SbNi8CuSn2 (P3m1)

This crystal was built from PdNi8CuSn2 (P3m1; itself made from Ni3Sn by substitution) by replacing Pd by Ag, then replacing Ag by Sb.

How was it computed?
The geometry is from r2SCAN (our DFT code, 500 eV cutoff) under symmetry constraints. Single-point runs followed with the hybrid HSE06 (our DFT code). Values from PBEsol (our DFT code) follow a separate relaxation.

Computing times, on virtual CPUs of a shared AMD EPYC server
Method | k-points | One run
r2SCAN (our DFT code) | 9×9×3 | 1.7 min on 1 CPU
r2SCAN (VASP) | 9×9×3 | not given
PBEsol (our DFT code) | 9×9×3 | 61 s on 1 CPU
r2SCAN+rVV10 (our DFT code) | 9×9×3 | 64 s on 1 CPU
HSE06 (our DFT code) | 9×9×3 | 1.7 min on 8 CPUs
One run is the wall time to compute the 12-atom cell from scratch, at fixed geometry with those k-points, plus any analysis of its bands, orbitals and charges, which differs between methods.

A machine-learned potential finds that this structure, once disturbed, distorts and gains at least 36 meV per atom. The properties listed below are for a state with no moment on Ni. HSE06 tends to make a metal's bands too wide and its moments too large, so a GGA is often nearer to measurement. The density of states is a broadened average over interpolated bands, and can be 20% or more from the value at the Fermi level itself.

What does the calculation predict?
Property | r2SCAN | HSE06 | PBEsol
Formation energy (eV/atom) | −0.052 | n/a | −0.129
Volume per atom (Å³) | 12.75 | n/a | 12.63
Density of states within 0.4 eV of E_F (states/eV per atom) | 0.68 | 0.42 | 0.72

It has no band gap in r2SCAN, and the states at the Fermi level are mainly Ni d. It has none in HSE06 either.

What is known of its stability?
At 0 K, the machine-learned potential PET-OMat-S finds almost no stiffness against one strain.

Where are the atoms?
Trigonal, P3m1 (No. 156), with a = 4.162 Å, c = 10.197 Å
Ni 1b (1/3, 2/3, 0.8339), 1a (0, 0, 0.7540), 1a (0, 0, 0.5056), 1b (1/3, 2/3, 0.5816), 1c (2/3, 1/3, 0.4095), 1c (2/3, 1/3, 0.1603), 1a (0, 0, 0.2578), 1b (1/3, 2/3, 0.0863)
Cu 1c (2/3, 1/3, 0.9109)
Sb 1b (1/3, 2/3, 0.3335)
Sn 1a (0, 0, 0.0063), 1c (2/3, 1/3, 0.6602)